Relaxed structures: RbAgBr3

In RbAgBr3, a fraction x of the Rb atoms was replaced by Cs. Every composition used one cell of 10 atoms with 2 of these sites, and the atoms and the lattice relaxed.

RbAgBr3 (I4/m), relaxed in r2SCAN (VASP):
{"group": "I4/m", "cell": {"a": 7.573, "c": 10.939}, "sites": [["Ag", "2a", 0, 0, 0], ["Ag", "2b", 0, 0, 0.5], ["Br", "4e", 0, 0, 0.2357], ["Br", "8h", 0.2342, 0.7489, 0.5], ["Rb", "4d", 0, 0.5, 0.25]]}

RbAgBr3 (I4/m), relaxed in BEEF-vdW (VASP):
{"group": "I4/m", "cell": {"a": 7.717, "c": 11.498}, "sites": [["Ag", "2a", 0, 0, 0], ["Ag", "2b", 0, 0, 0.5], ["Br", "4e", 0, 0, 0.2271], ["Br", "8h", 0.2051, 0.7289, 0.5], ["Rb", "4d", 0, 0.5, 0.25]]}

CsRbAg2Br6 (I-4m2), relaxed in PBEsol (GPAW):
{"group": "I-4m2", "cell": {"a": 7.521, "c": 10.765}, "sites": [["Ag", "2a", 0, 0, 0], ["Ag", "2b", 0, 0, 0.5], ["Br", "4e", 0, 0, 0.2386], ["Br", "8g", 0.2443, 0.2443, 0.5], ["Cs", "2c", 0, 0.5, 0.25], ["Rb", "2d", 0, 0.5, 0.75]]}

CsRbAg2Br6 (I-4m2), relaxed in BEEF-vdW (VASP):
{"group": "I-4m2", "cell": {"a": 7.824, "c": 11.511}, "sites": [["Ag", "2a", 0, 0, 0], ["Ag", "2b", 0, 0, 0.5], ["Br", "4e", 0, 0, 0.2251], ["Br", "8g", 0.2367, 0.2367, 0.5], ["Cs", "2c", 0, 0.5, 0.25], ["Rb", "2d", 0, 0.5, 0.75]]}

CsAgBr3 (I4/mmm), relaxed in PBEsol (GPAW):
{"group": "I4/mmm", "cell": {"a": 7.541, "c": 10.86}, "sites": [["Ag", "2a", 0, 0, 0], ["Ag", "2b", 0, 0, 0.5], ["Br", "4e", 0, 0, 0.2356], ["Br", "8h", 0.2427, 0.2427, 0.5], ["Cs", "4d", 0, 0.5, 0.25]]}

CsAgBr3 (I4/mmm), relaxed in BEEF-vdW (VASP):
{"group": "I4/mmm", "cell": {"a": 7.886, "c": 11.734}, "sites": [["Ag", "2a", 0, 0, 0], ["Ag", "2b", 0, 0, 0.5], ["Br", "4e", 0, 0, 0.2197], ["Br", "8h", 0.2334, 0.2334, 0.5], ["Cs", "4d", 0, 0.5, 0.25]]}
